Relaxed structures: VPt4SSe9

In VPt4SSe9, every V atom was replaced by Nb or W. Each began in the structure of VPt4SSe9, and the atoms and the lattice relaxed within its symmetry.

VPt4SSe9 (P3m1), spin-polarized, relaxed in rev-vdW-DF2 (VASP):
{"group": "P3m1", "cell": {"a": 3.726, "c": 25.558}, "sites": [["Pt", "1b", "1/3", "2/3", 0.4009], ["Pt", "1b", "1/3", "2/3", 0.6001], ["Pt", "1b", "1/3", "2/3", 0.7999], ["Pt", "1b", "1/3", "2/3", 0.9991], ["S", "1a", 0, 0, 0.1515], ["Se", "1a", 0, 0, 0.3489], ["Se", "1a", 0, 0, 0.5483], ["Se", "1a", 0, 0, 0.7481], ["Se", "1a", 0, 0, 0.9478], ["Se", "1c", "2/3", "1/3", 0.0512], ["Se", "1c", "2/3", "1/3", 0.2528], ["Se", "1c", "2/3", "1/3", 0.4524], ["Se", "1c", "2/3", "1/3", 0.6519], ["Se", "1c", "2/3", "1/3", 0.8517], ["V", "1b", "1/3", "2/3", 0.1957]]}

NbPt4SSe9 (P3m1), relaxed in rev-vdW-DF2 (VASP):
{"group": "P3m1", "cell": {"a": 3.71, "c": 26.496}, "sites": [["Nb", "1b", "1/3", "2/3", 0.1955], ["Pt", "1b", "1/3", "2/3", 0.4084], ["Pt", "1b", "1/3", "2/3", 0.603], ["Pt", "1b", "1/3", "2/3", 0.7978], ["Pt", "1b", "1/3", "2/3", 0.9924], ["S", "1a", 0, 0, 0.1438], ["Se", "1a", 0, 0, 0.3579], ["Se", "1a", 0, 0, 0.5527], ["Se", "1a", 0, 0, 0.7475], ["Se", "1a", 0, 0, 0.9424], ["Se", "1c", "2/3", "1/3", 0.0429], ["Se", "1c", "2/3", "1/3", 0.2556], ["Se", "1c", "2/3", "1/3", 0.4585], ["Se", "1c", "2/3", "1/3", 0.6534], ["Se", "1c", "2/3", "1/3", 0.8482]]}

WPt4SSe9 (P3m1), unstable to distortion according to a learned potential, relaxed in rev-vdW-DF2 (VASP):
{"group": "P3m1", "cell": {"a": 3.692, "c": 26.5}, "sites": [["Pt", "1b", "1/3", "2/3", 0.4054], ["Pt", "1b", "1/3", "2/3", 0.6022], ["Pt", "1b", "1/3", "2/3", 0.7989], ["Pt", "1b", "1/3", "2/3", 0.9956], ["S", "1a", 0, 0, 0.1463], ["Se", "1a", 0, 0, 0.3545], ["Se", "1a", 0, 0, 0.5515], ["Se", "1a", 0, 0, 0.7482], ["Se", "1a", 0, 0, 0.9453], ["Se", "1c", "2/3", "1/3", 0.0465], ["Se", "1c", "2/3", "1/3", 0.2526], ["Se", "1c", "2/3", "1/3", 0.4558], ["Se", "1c", "2/3", "1/3", 0.6529], ["Se", "1c", "2/3", "1/3", 0.8496], ["W", "1b", "1/3", "2/3", 0.1947]]}
